Relaxed structures: LaIn3

In LaIn3, every In atom was replaced by Pd, Tl or Pb. Each began in the structure of LaIn3, and the atoms and the lattice relaxed within its symmetry.

LaTl3 (Pm-3m), held on the lattice of LaIn3, relaxed in PBEsol (VASP):
{"group": "Pm-3m", "cell": {"a": 4.705}, "sites": [["La", "1a", 0, 0, 0], ["Tl", "3c", 0, 0.5, 0.5]]}
